Orthorhombic TaRuPtPd from first principles

The starting structure is a calculated one from the Alexandria database (agm005213879).

How was it computed?
We optimised the atoms and lattice with plane-wave r2SCAN in our DFT code, keeping the symmetry. We then ran RPA@r2SCAN (VASP) on the result. For comparison we relaxed it with the hybrid HSE06 (our DFT code) and PBEsol (our DFT code).

Computing times, on virtual CPUs of a shared Intel Xeon server
Method | k-points | One run
r2SCAN (our DFT code) | 11×11×10 | 88 s on 1 CPU
r2SCAN (VASP) | 11×11×10 | not given
PBEsol (our DFT code) | 11×11×10 | 76 s on 1 CPU
SCAN (VASP) | 11×11×10 | not given
TM (VASP) | 11×11×10 | not given
HSE06 (our DFT code) | 9×9×8 | 56 s on 4 CPUs
RPA@r2SCAN (VASP) | n/a | not given
One run is the wall time to compute the 4-atom cell from scratch, at fixed geometry with those k-points, plus any analysis of its bands, orbitals and charges, which differs between methods. The RPA's time for a cell covers about twenty starts of its program, on the primitive cell and several k-meshes, which count as one run.

The RPA's numerical error is about 5 meV per atom in a crystal with a clear gap and 15 in one without, or at times three times that, so it doesn't resolve smaller differences. HSE06 tends to make a metal's bands too wide and its moments too large, so a GGA is often nearer to measurement. The density of states is a broadened average over interpolated bands, and can be 20% or more from the value at the Fermi level itself.

Where are the atoms?
data_TaRuPtPd
_symmetry_space_group_name_H-M 'Pmmm'
_symmetry_Int_Tables_number 47
_cell_length_a 3.824
_cell_length_b 3.88
_cell_length_c 4.044
_cell_angle_alpha 90
_cell_angle_beta 90
_cell_angle_gamma 90
loop_
_atom_site_label
_atom_site_fract_x
_atom_site_fract_y
_atom_site_fract_z
Ru1 0.5 0.5 0
Pd1 0 0.5 0.5
Ta1 0 0 0
Pt1 0.5 0 0.5

What does the calculation predict?
Property | Method and value
Formation energy (eV/atom) | r2SCAN gives −0.504, HSE06 gives −0.605, PBEsol gives −0.501, RPA@r2SCAN gives −0.503
Volume per atom (Å³) | r2SCAN gives 15.00, HSE06 gives 14.85, PBEsol gives 14.78
Bulk modulus (GPa) | PBEsol gives 283
Density of states at E_F (states/eV per atom) | r2SCAN gives 0.63, HSE06 gives 0.52, PBEsol gives 0.64
Shear modulus (GPa) | PBEsol gives 145
Debye temperature from elasticity (K) | PBEsol gives 403

It has no band gap in r2SCAN, and the states at the Fermi level are mainly Ru d, Pt d and Pd d. It has none in HSE06 either.

What is known of its stability?
At 0 K, r2SCAN finds no imaginary vibration at the zone centre.